Crystal record: GaAl2N2Sb (I-4m2)

GaAl2N2Sb was built from GaAl2N2As (I-4m2; itself made from AlN by substitution) by replacing As by Sb.

The geometry is from r2SCAN (our DFT code, 500 eV cutoff) under symmetry constraints. Values from PBEsol (our DFT code) follow a separate relaxation.

Computing times, on virtual CPUs of a shared AMD EPYC server
Method | k-points | One run
r2SCAN (our DFT code) | 11×11×11 | 62 s on 1 CPU
r2SCAN (VASP) | 11×11×11 | not given
PBEsol (our DFT code) | 11×11×11 | 46 s on 1 CPU
revTPSS (VASP) | 11×11×11 | not given
MS1 (VASP) | 11×11×11 | not given
HSE06 (our DFT code) | 9×9×9 | 2.2 min on 6 CPUs
One run is the wall time to compute the 6-atom cell from scratch, at fixed geometry with those k-points, plus any analysis of its bands, orbitals and charges, which differs between methods.

The cell's proportions changed by 40% as it relaxed. A machine-learned potential finds that this structure, once disturbed, distorts and gains at least 78 meV per atom. The plasma energy is the unscreened one, from the bands' slopes on the Fermi surface, which was sampled on a fine grid of its own, and not on the k-mesh. It is not the plasmon's energy, which is shifted by transitions between bands. Among metals that have been measured, Drude fits to optical data mostly come within 10% of such values for simple and noble metals. They are up to about 40% lower for transition metals and their compounds, and lower still for strongly correlated ones. The mean over directions is a root mean square, and can be far from the value in any one direction: here the values in the basal plane and along c differ by a factor of up to 2.4. The product ρλ of resistivity and mean free path follows from the Fermi surface alone, which was sampled on a fine grid of its own, and not on the k-mesh. It assumes one mean free path λ for all electrons, and gives neither ρ nor λ by itself. The smaller it is, the less resistivity a thin film's or wire's surfaces add. As a guide to real films it is rough: among metals that have been measured, fits to resistivity against thickness match it for some, and are larger for most, at times tenfold. The mean over directions is a harmonic one, and can be far from the value in any one direction: here the values in the basal plane and along c differ by a factor of up to 2.0.

The crystal is tetragonal (I-4m2). Its primitive cell in fractional coordinates:
a, b, c = 3.162, 3.162, 9.809 Å; α, β, γ = 99.28°, 80.72°, 90°
N 0.9399 0.5601 0.1201
N 0.5601 0.9399 0.8799
Al 0.1151 0.8849 0.7698
Al 0.8849 0.1151 0.2302
Ga 0.5 0.5 0
Sb 0.25 0.25 0.5

At 0 K, PBEsol finds a vibration that is very soft or unstable.

Formation energy (eV/atom): r2SCAN gives −0.372, PBEsol gives −0.347
Volume per atom (Å³): r2SCAN gives 15.92, PBEsol gives 15.79
Drude plasma energy (mean over directions), in eV: r2SCAN gives 5.13, PBEsol gives 5.37
Resistivity times mean free path, ρλ (mean over directions), in 10⁻¹⁶ Ω m²: r2SCAN gives 14.8, PBEsol gives 13.5

It has no band gap in r2SCAN. It has none in HSE06 either. Local-orbital LDA in the program CP2K disagrees on the formation energy, giving −0.515 eV/atom. LDA in the program VASP disagrees on the formation energy, giving −0.507 eV/atom.